Relaxed structures: BaWN3

The amount of C in BaWN3 was varied, by putting it in place of one N atom (site 6 of 6) in cells of 20 and 10 atoms. In each cell the atoms and the lattice relaxed.

BaWN3 (P1), relaxed in optPBE-vdW (VASP):
10
Lattice="3.7603 -0.0018 0.0082 -0.1291 6.6338 0.0446 -0.7135 -2.5956 6.3685" pbc="T T T"
N 1.766 1.896 0.918
N 1.712 4.847 1.192
N -0.074 -0.461 2.757
Ba -0.205 2.349 3.03
W 1.696 -1.013 3.09
N 1.492 4.145 4.152
N 1.886 0.657 4.448
N 2.876 1.003 5.5
W 0.998 0.824 6.327
Ba -0.703 -2.588 6.356

BaWN3 (P1), relaxed in r2SCAN+D3(BJ) (our DFT code):
10
Lattice="3.7135 0.0012 0.0129 -0.1222 6.5691 0.0436 -0.6985 -2.5713 6.2976" pbc="T T T"
N 1.747 1.88 0.91
N 1.702 4.795 1.183
N -0.07 -0.448 2.724
Ba -0.202 2.332 2.999
W 1.674 -0.998 3.057
N 1.473 4.117 4.108
N 1.871 0.647 4.407
N 2.851 0.974 5.441
Ba -0.682 -2.558 6.278
W 0.996 0.812 6.26

BaWN3 (P1), relaxed in HSE06 (our DFT code):
10
Lattice="3.7101 -0.0008 0.0032 -0.1255 6.6006 0.0083 -0.7131 -2.6175 6.3204" pbc="T T T"
N 1.74 1.907 0.885
N 1.694 4.821 1.14
N -0.069 -0.474 2.732
Ba -0.211 2.304 3.004
W 1.663 -1.025 3.066
N 1.467 4.122 4.066
N 1.863 0.617 4.412
N 2.827 0.957 5.434
Ba -0.71 -2.614 6.316
W 0.981 0.786 6.261

BaWN3 (P1), relaxed in HISS (our DFT code):
10
Lattice="3.6955 -0.0019 0.005 -0.127 6.5906 0.0016 -0.7063 -2.6197 6.3" pbc="T T T"
N 1.732 1.912 0.878
N 1.687 4.811 1.128
N -0.064 -0.479 2.722
Ba -0.211 2.289 2.997
W 1.655 -1.026 3.057
N 1.457 4.121 4.042
N 1.856 0.602 4.404
N 2.818 0.948 5.419
W 0.984 0.778 6.241
Ba -0.7 -2.614 6.289

BaWN3 (P1), relaxed in WC (SIESTA):
10
Lattice="3.7254 0.0041 0.0172 -0.1174 6.5373 0.0733 -0.6955 -2.5307 6.2876" pbc="T T T"
N 1.757 1.854 0.939
N 1.713 4.791 1.213
N -0.083 -0.427 2.721
Ba -0.196 2.348 2.997
W 1.685 -0.976 3.056
N 1.489 4.085 4.144
N 1.879 0.669 4.399
N 2.874 1.002 5.449
Ba -0.678 -2.512 6.269
W 1.007 0.842 6.262

C substituting for N (site 6 of 6) in BaWN3 (P1), 8.33% C, spin-polarized, relaxed in r2SCAN (our DFT code):
20
Lattice="-7.5051 -0.025 0.001 3.0153 -2.5526 6.3536 3.6494 6.5886 0.0555" pbc="T T T"
N -5.71 1.88 0.94
N -2.04 1.888 0.983
N -2.057 4.837 1.187
N 1.753 4.854 1.169
N -3.836 -0.465 2.729
N -0.082 -0.421 2.739
W -5.836 -1.01 3.023
W -2.071 -0.982 3.049
Ba -0.201 2.352 3.034
Ba -3.941 2.318 3.052
N -2.245 4.128 4.092
N 1.524 4.142 4.099
N -1.882 0.659 4.429
N 1.932 0.562 4.54
N -0.889 0.955 5.447
C 2.837 0.826 5.511
Ba -0.753 -2.53 6.345
Ba 3.004 -2.466 6.329
W 4.791 0.858 6.329
W 0.93 0.825 6.368

C substituting for N (site 6 of 6) in BaWN3 (P1), 8.33% C, spin-polarized, relaxed in PBEsol (our DFT code):
20
Lattice="-7.467 -0.0284 -0.005 3.0037 -2.4676 6.2902 3.6342 6.4967 0.1067" pbc="T T T"
N -5.671 1.835 0.965
N -2.038 1.855 1.014
N -2.045 4.796 1.209
N 1.746 4.809 1.204
N -3.827 -0.43 2.694
N -0.098 -0.375 2.705
W -5.803 -0.967 2.985
W -2.053 -0.939 3.016
Ba -3.922 2.308 3.045
Ba -0.204 2.365 3.009
N -2.229 4.06 4.096
N 1.525 4.082 4.116
N -1.858 0.688 4.392
N 1.947 0.531 4.523
N -0.874 0.981 5.388
C 2.836 0.85 5.482
Ba -0.747 -2.439 6.281
Ba 2.988 -2.357 6.26
W 0.922 0.872 6.32
W 4.776 0.904 6.293

C substituting for N (site 6 of 6) in BaWN3 (P1), 8.33% C, spin-polarized, relaxed in optPBE-vdW (VASP):
20
Lattice="-7.5768 -0.0197 0.0034 3.0439 -2.5376 6.3914 3.6795 6.6097 0.082" pbc="T T T"
N -5.764 1.884 0.965
N -2.063 1.894 1.013
N -2.08 4.868 1.218
N 1.757 4.881 1.197
N -3.875 -0.455 2.749
N -0.089 -0.408 2.756
W -5.889 -0.994 3.046
W -2.087 -0.973 3.069
Ba -3.982 2.344 3.077
Ba -0.209 2.382 3.054
N -2.274 4.141 4.15
N 1.538 4.15 4.158
N -1.906 0.691 4.457
N 1.965 0.553 4.581
N -0.899 1.008 5.49
C 2.861 0.85 5.557
Ba -0.759 -2.504 6.383
Ba 3.033 -2.449 6.363
W 0.936 0.861 6.42
W 4.83 0.89 6.375

C substituting for N (site 6 of 6) in BaWN3 (P1), 8.33% C, spin-polarized, relaxed in r2SCAN+D3(BJ) (our DFT code):
20
Lattice="-7.489 -0.0257 -0.0094 3.0174 -2.5142 6.3237 3.6424 6.5486 0.0835" pbc="T T T"
N -5.695 1.856 0.939
N -2.032 1.866 0.987
N -2.049 4.806 1.202
N 1.752 4.823 1.191
N -3.827 -0.448 2.709
N -0.083 -0.403 2.724
W -5.822 -0.988 3.003
W -2.066 -0.962 3.031
Ba -3.93 2.324 3.037
Ba -0.198 2.36 3.021
N -2.245 4.112 4.103
N 1.516 4.125 4.114
N -1.871 0.677 4.407
N 1.938 0.575 4.522
N -0.875 0.968 5.424
C 2.843 0.84 5.493
Ba -0.735 -2.489 6.301
Ba 3.014 -2.426 6.291
W 0.939 0.842 6.346
W 4.79 0.874 6.313

C substituting for N (site 6 of 6) in BaWN3 (P1), 8.33% C, spin-polarized, relaxed in HSE06 (our DFT code):
20
Lattice="-7.4903 -0.0263 0.0099 3.0015 -2.561 6.3398 3.6434 6.578 0.0374" pbc="T T T"
Ba -3.769 0.015 0.006
N -5.697 1.884 0.938
N -2.038 1.893 0.977
N 1.752 4.851 1.145
N -2.05 4.837 1.164
N -3.827 -0.476 2.729
N -0.082 -0.431 2.731
W -5.835 -1.017 3.027
Ba -0.209 2.335 3.027
W -2.077 -0.987 3.052
Ba -3.935 2.295 3.052
N -2.245 4.113 4.064
N 1.518 4.128 4.071
N -1.875 0.645 4.422
N 1.923 0.541 4.528
N -0.895 0.943 5.429
C 2.823 0.816 5.493
Ba 2.983 -2.474 6.323
W 0.923 0.813 6.35
W 4.782 0.846 6.308

C substituting for N (site 6 of 6) in BaWN3 (P1), 8.33% C, spin-polarized, relaxed in HISS (our DFT code):
20
Lattice="-7.4631 -0.0234 0.0049 2.9958 -2.5677 6.3194 3.6276 6.5679 0.0304" pbc="T T T"
N -5.674 1.892 0.925
N -2.028 1.898 0.966
N -2.041 4.828 1.147
N 1.745 4.839 1.129
N -3.807 -0.483 2.719
N -0.076 -0.441 2.722
W -5.815 -1.017 3.016
W -2.071 -0.989 3.041
Ba -3.922 2.282 3.038
Ba -0.207 2.318 3.02
N -2.242 4.112 4.037
N 1.508 4.127 4.045
N -1.867 0.63 4.409
N 1.913 0.533 4.509
N -0.889 0.932 5.409
C 2.813 0.811 5.471
Ba -0.755 -2.546 6.315
Ba 2.981 -2.48 6.296
W 0.929 0.802 6.325
W 4.772 0.833 6.286

C substituting for N (site 6 of 6) in BaWN3 (P1), 8.33% C, spin-polarized, relaxed in WC (SIESTA):
20
Lattice="-7.5159 -0.0259 -0.0224 3.0388 -2.4563 6.3124 3.6559 6.5064 0.1324" pbc="T T T"
N -5.706 1.829 0.964
N -2.043 1.846 1.017
N -2.052 4.802 1.229
N 1.761 4.815 1.23
N -3.851 -0.43 2.697
N -0.098 -0.373 2.716
W -5.838 -0.954 2.989
W -2.062 -0.932 3.024
Ba -3.945 2.335 3.036
Ba -0.203 2.39 3.011
N -2.249 4.072 4.136
N 1.533 4.086 4.161
N -1.875 0.702 4.391
N 1.964 0.553 4.53
N -0.86 1.013 5.417
C 2.875 0.874 5.514
Ba -0.722 -2.422 6.282
Ba 3.039 -2.35 6.272
W 0.952 0.89 6.343
W 4.824 0.921 6.323

C substituting for N (site 6 of 6) in BaWN3 (P1), 16.7% C, spin-polarized, relaxed in r2SCAN (our DFT code):
10
Lattice="3.7819 0.0226 -0.017 -0.0858 6.5492 0.1007 -0.779 -2.514 6.383" pbc="T T T"
N 1.76 1.905 1.013
N 1.729 4.881 1.205
N -0.098 -0.408 2.737
W 1.676 -0.941 2.997
Ba -0.179 2.358 3.078
N 1.554 4.147 4.097
N 1.921 0.599 4.555
C 2.836 0.876 5.502
Ba 2.952 -2.383 6.348
W 0.956 0.89 6.426

C substituting for N (site 6 of 6) in BaWN3 (P1), 16.7% C, spin-polarized, relaxed in PBEsol (our DFT code):
10
Lattice="3.7666 0.021 -0.0133 -0.0873 6.4411 0.1612 -0.7695 -2.4121 6.3118" pbc="T T T"
N 1.756 1.866 1.052
N 1.716 4.832 1.241
N -0.11 -0.364 2.706
W 1.677 -0.886 2.965
Ba -0.187 2.362 3.067
N 1.554 4.075 4.116
N 1.931 0.591 4.533
C 2.84 0.914 5.465
Ba 2.943 -2.261 6.277
W 0.957 0.949 6.382

C substituting for N (site 6 of 6) in BaWN3 (P1), 16.7% C, spin-polarized, relaxed in optPBE-vdW (VASP):
10
Lattice="3.814 0.0201 -0.0212 -0.091 6.5742 0.1293 -0.7911 -2.496 6.4278" pbc="T T T"
N 1.771 1.906 1.039
N 1.73 4.911 1.233
N -0.106 -0.394 2.758
W 1.698 -0.932 3.013
Ba -0.182 2.384 3.106
N 1.571 4.159 4.153
N 1.936 0.615 4.594
C 2.85 0.907 5.547
Ba 2.969 -2.361 6.391
W 0.95 0.926 6.481

C substituting for N (site 6 of 6) in BaWN3 (P1), 16.7% C, spin-polarized, relaxed in r2SCAN+D3(BJ) (our DFT code):
10
Lattice="3.7754 0.0218 -0.0105 -0.0865 6.5052 0.1256 -0.7666 -2.472 6.3444" pbc="T T T"
N 1.76 1.881 1.023
N 1.729 4.848 1.228
N -0.097 -0.39 2.72
W 1.676 -0.917 2.988
Ba -0.177 2.366 3.065
N 1.547 4.128 4.115
N 1.927 0.615 4.535
C 2.844 0.893 5.483
Ba 2.969 -2.341 6.306
W 0.966 0.908 6.401

C substituting for N (site 6 of 6) in BaWN3 (P1), 16.7% C, spin-polarized, relaxed in HSE06 (our DFT code):
10
Lattice="3.7769 0.0254 -0.0206 -0.081 6.5375 0.085 -0.786 -2.5253 6.3722" pbc="T T T"
W 1.74 3.4 0.035
N 1.759 1.913 1.007
N 1.737 4.884 1.175
N -0.095 -0.417 2.729
W 1.663 -0.946 2.992
Ba -0.182 2.338 3.072
N 1.554 4.133 4.061
N 1.913 0.581 4.541
C 2.826 0.855 5.483
Ba 2.933 -2.391 6.344

C substituting for N (site 6 of 6) in BaWN3 (P1), 16.7% C, spin-polarized, relaxed in HISS (our DFT code):
10
Lattice="3.7663 0.0242 -0.0153 -0.0826 6.5276 0.0715 -0.7742 -2.5339 6.3437" pbc="T T T"
W 1.74 3.392 0.031
N 1.759 1.915 0.997
N 1.737 4.87 1.157
N -0.087 -0.428 2.717
W 1.656 -0.95 2.988
Ba -0.182 2.321 3.057
N 1.542 4.129 4.035
N 1.91 0.572 4.518
C 2.823 0.842 5.459
Ba 2.943 -2.401 6.313

C substituting for N (site 6 of 6) in BaWN3 (P1), 16.7% C, spin-polarized, relaxed in WC (SIESTA):
10
Lattice="3.791 0.0197 -0.0028 -0.0898 6.453 0.1742 -0.7559 -2.4037 6.3192" pbc="T T T"
N 1.772 1.856 1.064
N 1.735 4.837 1.265
N -0.11 -0.366 2.712
W 1.691 -0.878 2.987
Ba -0.185 2.386 3.064
N 1.558 4.082 4.16
N 1.949 0.608 4.533
C 2.879 0.937 5.492
Ba 3 -2.257 6.282
W 0.987 0.963 6.396
